Relaxed structures: MoGeSi

Films of MoGeSi with (100) faces were cut to different thicknesses. Each has the bulk's composition, and bare surfaces. Indices refer to the conventional cell of the ordered crystal (Pmn21). The in-plane lattice was held at the bulk's, and all atoms relaxed.

MoGeSi (Pmn21), relaxed in LDA (GPAW):
{"group": "Pmn2_1", "cell": {"a": 3.357, "b": 6.144, "c": 8.4}, "sites": [["Ge", "2a", 0, 0.1195, 0.5408], ["Ge", "2a", 0, 0.6869, 0.3713], ["Mo", "2a", 0, 0.5051, 0.6719], ["Mo", "2a", 0, 0.9927, 0.8268], ["Si", "2a", 0, 0.1848, 0.1279], ["Si", "2a", 0, 0.6096, 0.9612]]}

The (100) surface of MoGeSi (Pmn21), 5.0 Å film, relaxed in LDA (GPAW):
18
Lattice="6.1441 0 0 0 8.3997 0 0 0 16.3569" pbc="T T F"
Si 3.723 4.568 6.431
Ge 0.749 8.007 6.376
Ge 4.278 0.82 6.612
Mo 6.062 5.654 6.601
Mo 3.129 6.931 6.619
Si 1.147 3.405 6.7
Si 2.309 0.326 8.178
Mo 0.081 1.47 8.178
Mo 3.031 2.734 8.178
Ge 5.286 3.828 8.178
Ge 1.937 5.372 8.178
Si 5.081 7.298 8.178
Ge 4.278 0.82 9.745
Si 1.147 3.405 9.657
Mo 3.129 6.931 9.738
Mo 6.062 5.654 9.756
Si 3.723 4.568 9.926
Ge 0.749 8.007 9.98

The (100) surface of MoGeSi (Pmn21), 6.7 Å film, relaxed in LDA (GPAW):
24
Lattice="6.1441 0 0 0 8.3997 0 0 0 18.0353" pbc="T T F"
Ge 0.747 7.997 6.403
Ge 4.285 0.843 6.548
Si 3.752 4.567 6.482
Mo 6.083 5.638 6.645
Mo 3.122 6.936 6.643
Si 1.166 3.397 6.667
Si 2.357 0.344 8.11
Mo 0.069 1.472 8.163
Mo 3.041 2.739 8.187
Ge 5.348 3.838 8.193
Ge 1.96 5.278 8.21
Si 5.058 7.35 8.172
Ge 4.184 1.078 9.826
Mo 3.103 6.939 9.849
Ge 0.796 8.038 9.842
Si 1.087 3.15 9.863
Si 3.787 4.544 9.926
Mo 6.075 5.671 9.873
Mo 0.061 1.438 11.39
Mo 3.022 2.736 11.392
Si 4.979 7.597 11.369
Ge 1.859 5.043 11.487
Si 2.392 0.367 11.553
Ge 5.397 3.797 11.632

The (100) surface of MoGeSi (Pmn21), 8.4 Å film, relaxed in LDA (GPAW):
30
Lattice="6.1441 0 0 0 8.3997 0 0 0 19.7137" pbc="T T F"
Ge 0.745 8.002 6.406
Si 3.752 4.573 6.473
Ge 4.276 0.852 6.564
Mo 6.078 5.632 6.613
Mo 3.12 6.951 6.619
Si 1.167 3.388 6.658
Si 2.351 0.336 8.139
Mo 0.052 1.459 8.174
Mo 3.033 2.745 8.178
Ge 5.355 3.833 8.185
Ge 1.94 5.316 8.166
Si 5.048 7.325 8.154
Ge 4.193 1.036 9.857
Si 1.117 3.15 9.857
Si 3.719 4.513 9.857
Mo 6.069 5.673 9.857
Mo 3.095 6.935 9.857
Ge 0.74 8.065 9.857
Mo 0.052 1.459 11.54
Mo 3.033 2.745 11.535
Ge 5.355 3.833 11.528
Ge 1.94 5.316 11.547
Si 2.351 0.336 11.575
Si 5.048 7.325 11.56
Si 1.167 3.388 13.055
Mo 6.078 5.632 13.101
Mo 3.12 6.951 13.095
Ge 4.276 0.852 13.15
Si 3.752 4.573 13.241
Ge 0.745 8.002 13.307

The (100) surface of MoGeSi (Pmn21), 10.1 Å film, relaxed in LDA (GPAW):
36
Lattice="6.1441 0 0 0 8.3997 0 0 0 21.3922" pbc="T T F"
Ge 0.742 8 6.404
Si 3.757 4.577 6.48
Ge 4.26 0.862 6.562
Mo 6.086 5.636 6.635
Mo 3.122 6.948 6.638
Si 1.156 3.372 6.661
Si 2.346 0.341 8.134
Mo 0.057 1.462 8.174
Mo 3.04 2.748 8.187
Ge 5.357 3.836 8.191
Ge 1.95 5.298 8.182
Si 5.052 7.336 8.16
Ge 4.207 1.058 9.825
Si 1.121 3.144 9.845
Si 3.733 4.518 9.876
Mo 6.086 5.667 9.871
Mo 3.102 6.939 9.859
Ge 0.74 8.059 9.853
Si 2.411 0.318 11.516
Mo 0.058 1.467 11.521
Mo 3.043 2.739 11.533
Ge 5.405 3.859 11.539
Si 5.023 7.343 11.547
Ge 1.938 5.258 11.567
Ge 4.194 1.098 13.211
Si 1.092 3.136 13.232
Mo 6.087 5.662 13.218
Mo 3.104 6.947 13.205
Ge 0.787 8.035 13.201
Si 3.798 4.54 13.258
Si 4.988 7.572 14.732
Mo 0.058 1.436 14.758
Mo 3.022 2.748 14.754
Ge 1.884 5.062 14.83
Si 2.387 0.377 14.912
Ge 5.402 3.8 14.988
